Relaxed structures: SnS2

In SnS2, one S atom in 16 was replaced by C or Ge. All runs used one cell of 24 atoms, in which the atoms and the lattice relaxed.

SnS2 (I41/amd), relaxed in r2SCAN:
{"group": "I4_1/amd", "origin": 2, "cell": {"a": 7.382, "c": 10.43}, "sites": [["S", "16h", 0, 0.0062, 0.253], ["Sn", "8d", 0, 0, 0.5]]}

SnS2 (I41/amd), relaxed in r2SCAN+rVV10:
{"group": "I4_1/amd", "origin": 2, "cell": {"a": 7.331, "c": 10.356}, "sites": [["S", "16h", 0, 0.004, 0.2519], ["Sn", "8d", 0, 0, 0.5]]}

C substituting for S in SnS2 (I41/amd), 1 in 16, relaxed in r2SCAN:
24
Lattice="-5.1996 0 5.1996 -5.2225 -0.011 -5.2225 -0.0111 -10.4198 -0.0111" pbc="T T T"
S -6.539 -9.084 -3.885
Sn -6.514 -6.499 -3.918
S -3.945 -6.476 -3.945
S -6.49 -3.923 -3.936
Sn -3.908 -3.892 -3.908
S -3.921 -1.339 -3.921
C -1.735 -1.742 -1.735
S -9.085 -9.084 -1.34
Sn -6.501 -9.11 -1.301
S -3.915 -9.126 -1.268
Sn -9.118 -6.499 -1.314
S -6.536 -6.537 -1.337
S -1.269 -6.451 -1.269
S -9.136 -3.923 -1.29
S -3.906 -3.901 -1.349
Sn -1.281 -3.88 -1.281
Sn -3.873 -1.282 -1.285
S -6.443 -1.257 -1.244
S -6.468 -9.126 1.284
Sn -3.891 -9.103 1.309
S -3.864 -6.528 1.336
S -6.548 -3.901 1.294
Sn -6.485 -1.282 1.327
S -3.898 -1.255 1.302

C substituting for S in SnS2 (I41/amd), 1 in 16, relaxed in PBEsol:
24
Lattice="-5.161 0 5.161 -5.1854 -0.0078 -5.1854 -0.0078 -10.3365 -0.0078" pbc="T T T"
S -6.47 -9.018 -3.861
Sn -6.463 -6.44 -3.884
S -3.9 -6.434 -3.9
S -6.458 -3.873 -3.894
Sn -3.88 -3.853 -3.88
S -3.911 -1.309 -3.911
C -1.733 -1.742 -1.733
S -9.022 -9.018 -1.309
Sn -6.444 -9.025 -1.283
S -3.866 -9.034 -1.266
S -6.466 -6.456 -1.305
Sn -9.045 -6.44 -1.302
S -1.27 -6.416 -1.27
S -9.055 -3.873 -1.297
S -3.9 -3.892 -1.329
Sn -1.273 -3.856 -1.273
Sn -3.847 -1.271 -1.277
S -6.409 -1.256 -1.248
S -6.427 -9.034 1.295
Sn -3.854 -9.031 1.307
S -3.845 -6.46 1.316
S -6.49 -3.892 1.261
Sn -6.438 -1.271 1.314
S -3.854 -1.261 1.307

C substituting for S in SnS2 (I41/amd), 1 in 16, relaxed in r2SCAN+rVV10:
24
Lattice="-5.1639 0 5.1639 -5.1845 -0.0064 -5.1845 -0.0065 -10.3455 -0.0065" pbc="T T T"
S -6.479 -9.027 -3.866
Sn -6.464 -6.449 -3.886
S -3.902 -6.439 -3.902
S -6.451 -3.881 -3.891
Sn -3.874 -3.861 -3.874
S -3.905 -1.316 -3.905
C -1.712 -1.718 -1.712
S -9.03 -9.027 -1.315
Sn -6.452 -9.043 -1.289
S -3.874 -9.046 -1.268
S -6.475 -6.476 -1.311
Sn -9.05 -6.449 -1.3
S -1.268 -6.415 -1.268
S -9.055 -3.881 -1.287
S -3.885 -3.882 -1.323
Sn -1.266 -3.85 -1.266
Sn -3.846 -1.269 -1.275
S -6.409 -1.258 -1.245
S -6.432 -9.046 1.29
Sn -3.862 -9.036 1.302
S -3.845 -6.468 1.319
S -6.487 -3.882 1.279
Sn -6.439 -1.269 1.318
S -3.859 -1.255 1.305

Ge substituting for S in SnS2 (I41/amd), 1 in 16, spin-polarized, relaxed in r2SCAN:
24
Lattice="-5.227 0 5.227 -5.1851 0.1103 -5.1851 0.1106 -10.6528 0.1106" pbc="T T T"
S -3.946 -1.339 -3.946
Sn -6.406 -6.563 -3.79
S -3.838 -6.557 -3.838
S -6.378 -4.023 -3.762
Sn -3.814 -3.959 -3.814
S -3.821 -3.857 -1.271
S -6.477 -1.195 -1.25
Sn -3.925 -1.22 -1.313
S -3.892 -9.258 -1.203
Sn -6.44 -9.229 -1.213
S -6.448 -6.669 -1.221
Sn -9.017 -6.563 -1.179
S -1.202 -6.575 -1.202
S -8.989 -4.023 -1.151
Sn -1.191 -4.024 -1.191
Ge -1.129 -1.291 -1.129
S -6.43 -9.258 1.335
Sn -6.54 -1.22 1.302
S -3.939 -1.196 1.288
Sn -3.866 -9.265 1.361
S -1.288 -9.28 1.38
S -3.8 -6.7 1.427
S -6.498 -3.857 1.406
S -3.847 -9.28 3.939

Ge substituting for S in SnS2 (I41/amd), 1 in 16, spin-polarized, relaxed in PBEsol:
24
Lattice="-5.1512 0 5.1512 -5.0831 0.0834 -5.0831 0.0816 -10.5759 0.0816" pbc="T T T"
S -3.97 -1.309 -3.97
S -3.766 -6.524 -3.766
Sn -3.788 -3.927 -3.788
S -6.335 -3.994 -3.679
Sn -3.776 -1.229 -1.252
Sn -6.359 -9.246 -1.208
S -3.819 -9.183 -1.235
S -6.348 -6.683 -1.197
S -1.245 -6.53 -1.245
S -8.83 -3.994 -1.184
Sn -1.224 -3.987 -1.224
S -3.814 -3.853 -1.249
S -6.341 -1.235 -1.19
Ge -0.825 -1.175 -0.825
S -1.278 -9.257 1.28
S -6.387 -9.183 1.333
Sn -3.843 -9.216 1.309
S -3.804 -6.658 1.347
Sn -1.239 -6.626 1.334
S -6.4 -3.853 1.337
S -3.813 -1.219 1.339
Sn -6.404 -1.229 1.375
S -3.871 -9.257 3.873
Sn -3.817 -6.626 3.912

Ge substituting for S in SnS2 (I41/amd), 1 in 16, spin-polarized, relaxed in r2SCAN+rVV10:
24
Lattice="-5.181 0 5.181 -5.1392 0.1001 -5.1392 0.0999 -10.577 0.0999" pbc="T T T"
S -3.932 -1.318 -3.932
Sn -6.36 -6.525 -3.767
S -3.8 -6.523 -3.8
Sn -3.793 -3.932 -3.793
S -6.349 -3.988 -3.726
S -3.81 -3.847 -1.254
Sn -3.874 -1.22 -1.298
Sn -6.39 -9.18 -1.209
S -3.848 -9.188 -1.215
S -6.387 -6.623 -1.206
Sn -8.948 -6.525 -1.179
S -1.214 -6.54 -1.214
S -8.907 -3.988 -1.168
Sn -1.197 -3.995 -1.197
S -6.424 -1.206 -1.243
Ge -1.074 -1.259 -1.074
S -6.396 -9.188 1.333
Sn -3.84 -9.205 1.341
S -1.27 -9.226 1.345
Sn -6.479 -1.22 1.307
S -3.884 -1.209 1.297
S -3.79 -6.645 1.391
S -6.435 -3.847 1.371
S -3.836 -9.226 3.911
